Relaxed structures: Mo2Co3Si4

Biaxial strain was applied to Mo2Co3Si4 in the (001) plane. Positive strain is tensile. Indices refer to the conventional cell of the ordered crystal (Imm2). The atoms and the rest of the lattice relaxed, so that the only stress is the imposed one.

Mo2Co3Si4 (Imm2), relaxed in PBEsol (VASP):
{"group": "Imm2", "cell": {"a": 3.836, "b": 11.564, "c": 5.45}, "sites": [["Co", "2a", 0, 0, 0.0009], ["Co", "4d", 0, 0.3352, 0.9998], ["Mo", "4d", 0, 0.1672, 0.7487], ["Si", "2b", 0, 0.5, 0.2556], ["Si", "2b", 0, 0.5, 0.7502], ["Si", "4d", 0, 0.1638, 0.2481]]}

Mo2Co3Si4 (Imm2), +1.2% biaxial strain in the (001) plane, relaxed in r2SCAN (VASP):
{"group": "Imm2", "cell": {"a": 3.893, "b": 11.729, "c": 5.413}, "sites": [["Co", "2b", 0, 0.5, 0.9993], ["Co", "4d", 0, 0.1648, 0.0002], ["Mo", "4d", 0, 0.3328, 0.2516], ["Si", "2a", 0, 0, 0.2496], ["Si", "2a", 0, 0, 0.7445], ["Si", "4d", 0, 0.3364, 0.7515]]}

Mo2Co3Si4 (Imm2), +1.2% biaxial strain in the (001) plane, relaxed in PBEsol (VASP):
{"group": "Imm2", "cell": {"a": 3.882, "b": 11.703, "c": 5.395}, "sites": [["Co", "2b", 0, 0.5, 0.9998], ["Co", "4d", 0, 0.165, 0.9997], ["Mo", "4d", 0, 0.3329, 0.2513], ["Si", "2a", 0, 0, 0.2496], ["Si", "2a", 0, 0, 0.7449], ["Si", "4d", 0, 0.3356, 0.7518]]}

Mo2Co3Si4 (Imm2), +2.4% biaxial strain in the (001) plane, relaxed in r2SCAN (VASP):
{"group": "Imm2", "cell": {"a": 3.939, "b": 11.868, "c": 5.362}, "sites": [["Co", "2b", 0, 0.5, 0.0001], ["Co", "4d", 0, 0.1649, 0.9998], ["Mo", "4d", 0, 0.3329, 0.2516], ["Si", "2a", 0, 0, 0.2493], ["Si", "2a", 0, 0, 0.745], ["Si", "4d", 0, 0.3358, 0.7515]]}

Mo2Co3Si4 (Imm2), +2.4% biaxial strain in the (001) plane, relaxed in PBEsol (VASP):
{"group": "Imm2", "cell": {"a": 3.928, "b": 11.842, "c": 5.344}, "sites": [["Co", "2a", 0, 0, 0.0007], ["Co", "4d", 0, 0.3348, 0.9993], ["Mo", "4d", 0, 0.1669, 0.2513], ["Si", "2b", 0, 0.5, 0.2494], ["Si", "2b", 0, 0.5, 0.7455], ["Si", "4d", 0, 0.165, 0.7517]]}

Mo2Co3Si4 (Imm2), +3.6% biaxial strain in the (001) plane, relaxed in r2SCAN (VASP):
{"group": "Imm2", "cell": {"a": 3.985, "b": 12.007, "c": 5.315}, "sites": [["Co", "2b", 0, 0.5, 0.001], ["Co", "4d", 0, 0.165, 0.9993], ["Mo", "4d", 0, 0.3332, 0.2515], ["Si", "2a", 0, 0, 0.2491], ["Si", "2a", 0, 0, 0.7456], ["Si", "4d", 0, 0.335, 0.7514]]}

Mo2Co3Si4 (Imm2), +3.6% biaxial strain in the (001) plane, relaxed in PBEsol (VASP):
{"group": "Imm2", "cell": {"a": 3.974, "b": 11.981, "c": 5.295}, "sites": [["Co", "2b", 0, 0.5, 0.0017], ["Co", "4d", 0, 0.1653, 0.9988], ["Mo", "4d", 0, 0.3333, 0.2512], ["Si", "2a", 0, 0, 0.2492], ["Si", "2a", 0, 0, 0.746], ["Si", "4d", 0, 0.3343, 0.7516]]}

Mo2Co3Si4 (Imm2), +3.6% biaxial strain in the (001) plane, other dimensions held, relaxed in r2SCAN (VASP):
{"group": "Imm2", "cell": {"a": 3.985, "b": 12.007, "c": 5.466}, "sites": [["Co", "2a", 0, 0, 0.0018], ["Co", "4d", 0, 0.3344, 0.9987], ["Mo", "4d", 0, 0.1668, 0.2515], ["Si", "2b", 0, 0.5, 0.2495], ["Si", "2b", 0, 0.5, 0.7454], ["Si", "4d", 0, 0.1649, 0.7514]]}

Mo2Co3Si4 (Imm2), +3.6% biaxial strain in the (001) plane, other dimensions held, relaxed in PBEsol (VASP):
{"group": "Imm2", "cell": {"a": 3.974, "b": 11.981, "c": 5.45}, "sites": [["Co", "2b", 0, 0.5, 0.0027], ["Co", "4d", 0, 0.166, 0.9981], ["Mo", "4d", 0, 0.3334, 0.2511], ["Si", "2a", 0, 0, 0.2497], ["Si", "2a", 0, 0, 0.746], ["Si", "4d", 0, 0.3343, 0.7516]]}
